Relaxed structures: Mn4AlSnC2

One point defect at a time was put into Mn4AlSnC2: C vacancy; Al vacancy. The perfect cell has 32 atoms. Its lattice was held, and the atoms relaxed.

Mn4AlSnC2 (P-6m2), spin-polarized, not the ground state, relaxed in r2SCAN:
{"group": "P-6m2", "cell": {"a": 2.969, "c": 12.962}, "sites": [["Al", "1a", 0, 0, 0], ["C", "2i", "2/3", "1/3", 0.2399], ["Mn", "2g", 0, 0, 0.3207], ["Mn", "2h", "1/3", "2/3", 0.1598], ["Sn", "1d", "1/3", "2/3", 0.5]]}

Mn4AlSnC2 (P-6m2), spin-polarized, not the ground state, relaxed in r2SCAN+rVV10:
{"group": "P-6m2", "cell": {"a": 2.955, "c": 12.909}, "sites": [["Al", "1a", 0, 0, 0], ["C", "2i", "2/3", "1/3", 0.2407], ["Mn", "2g", 0, 0, 0.322], ["Mn", "2h", "1/3", "2/3", 0.16], ["Sn", "1d", "1/3", "2/3", 0.5]]}

A neutral C vacancy in Mn4AlSnC2 (P-6m2), 32-atom cell, spin-polarized, not the ground state, relaxed in r2SCAN:
{"group": "P3m1", "cell": {"a": 5.939, "c": 12.962}, "sites": [["Al", "1c", "2/3", "1/3", 0.9972], ["Al", "3d", 0.1669, 0.3337, 0.9997], ["C", "1a", 0, 0, 0.7594], ["C", "3d", 0.0004, 0.5002, 0.2408], ["C", "3d", 0.5002, 0.0004, 0.7591], ["Mn", "1b", "1/3", "2/3", 0.1622], ["Mn", "1b", "1/3", "2/3", 0.8384], ["Mn", "1c", "2/3", "1/3", 0.3193], ["Mn", "1c", "2/3", "1/3", 0.6796], ["Mn", "3d", 0.1664, 0.3328, 0.6788], ["Mn", "3d", 0.1684, 0.3367, 0.3239], ["Mn", "3d", 0.3331, 0.1666, 0.8391], ["Mn", "3d", 0.3438, 0.1719, 0.1568], ["Sn", "1b", "1/3", "2/3", 0.5032], ["Sn", "3d", 0.3339, 0.1669, 0.5008]]}

A neutral C vacancy in Mn4AlSnC2 (P-6m2), 32-atom cell, spin-polarized, not the ground state, relaxed in PBEsol:
{"group": "P3m1", "cell": {"a": 5.872, "c": 12.305}, "sites": [["Al", "1c", "2/3", "1/3", 0.0018], ["Al", "3d", 0.1658, 0.3317, 0.0013], ["C", "1a", 0, 0, 0.7564], ["C", "3d", 0.0004, 0.5002, 0.2436], ["C", "3d", 0.5, 0.0001, 0.7568], ["Mn", "1b", "1/3", "2/3", 0.1644], ["Mn", "1b", "1/3", "2/3", 0.8368], ["Mn", "1c", "2/3", "1/3", 0.3229], ["Mn", "1c", "2/3", "1/3", 0.6773], ["Mn", "3d", 0.1644, 0.3287, 0.3228], ["Mn", "3d", 0.1669, 0.3337, 0.6756], ["Mn", "3d", 0.3326, 0.1663, 0.8376], ["Mn", "3d", 0.3384, 0.1692, 0.1623], ["Sn", "1b", "1/3", "2/3", 0.497], ["Sn", "3d", 0.3335, 0.1668, 0.4999]]}

A neutral C vacancy in Mn4AlSnC2 (P-6m2), 32-atom cell, spin-polarized, not the ground state, relaxed in r2SCAN+rVV10:
{"group": "P3m1", "cell": {"a": 5.911, "c": 12.909}, "sites": [["Al", "1c", "2/3", "1/3", 0.9976], ["Al", "3d", 0.1669, 0.3338, 0.9997], ["C", "1a", 0, 0, 0.7589], ["C", "3d", 0.0004, 0.5002, 0.2414], ["C", "3d", 0.5002, 0.0004, 0.7585], ["Mn", "1b", "1/3", "2/3", 0.1623], ["Mn", "1b", "1/3", "2/3", 0.8383], ["Mn", "1c", "2/3", "1/3", 0.3206], ["Mn", "1c", "2/3", "1/3", 0.6784], ["Mn", "3d", 0.1664, 0.3329, 0.6775], ["Mn", "3d", 0.1678, 0.3355, 0.3249], ["Mn", "3d", 0.3332, 0.1666, 0.8391], ["Mn", "3d", 0.3424, 0.1712, 0.1573], ["Sn", "1b", "1/3", "2/3", 0.5027], ["Sn", "3d", 0.3341, 0.167, 0.5008]]}

A neutral Al vacancy in Mn4AlSnC2 (P-6m2), 32-atom cell, spin-polarized, not the ground state, relaxed in r2SCAN:
{"group": "P-6m2", "cell": {"a": 5.939, "c": 12.962}, "sites": [["Al", "3j", 0.0021, 0.5011, 0], ["C", "2h", "1/3", "2/3", 0.2374], ["C", "6n", 0.3331, 0.1666, 0.2371], ["Mn", "2g", 0, 0, 0.3183], ["Mn", "2i", "2/3", "1/3", 0.1592], ["Mn", "6n", 0.1671, 0.3341, 0.16], ["Mn", "6n", 0.5009, 0.0019, 0.32], ["Sn", "1f", "2/3", "1/3", 0.5], ["Sn", "3k", 0.1664, 0.3328, 0.5]]}

A neutral Al vacancy in Mn4AlSnC2 (P-6m2), 32-atom cell, spin-polarized, not the ground state, relaxed in PBEsol:
{"group": "P-6m2", "cell": {"a": 5.872, "c": 12.305}, "sites": [["Al", "3j", 0.0009, 0.5004, 0], ["C", "2h", "1/3", "2/3", 0.2435], ["C", "6n", 0.333, 0.1665, 0.241], ["Mn", "2g", 0, 0, 0.3214], ["Mn", "2i", "2/3", "1/3", 0.1621], ["Mn", "6n", 0.1701, 0.3401, 0.1636], ["Mn", "6n", 0.5015, 0.0029, 0.3241], ["Sn", "1f", "2/3", "1/3", 0.5], ["Sn", "3k", 0.1664, 0.3329, 0.5]]}

A neutral Al vacancy in Mn4AlSnC2 (P-6m2), 32-atom cell, spin-polarized, not the ground state, relaxed in r2SCAN+rVV10:
{"group": "P-6m2", "cell": {"a": 5.911, "c": 12.909}, "sites": [["Al", "3j", 0.0016, 0.5008, 0], ["C", "2h", "1/3", "2/3", 0.2383], ["C", "6n", 0.3333, 0.1667, 0.2381], ["Mn", "2g", 0, 0, 0.32], ["Mn", "2i", "2/3", "1/3", 0.1593], ["Mn", "6n", 0.1669, 0.3338, 0.1601], ["Mn", "6n", 0.5008, 0.0017, 0.3215], ["Sn", "1f", "2/3", "1/3", 0.5], ["Sn", "3k", 0.1664, 0.3328, 0.5]]}
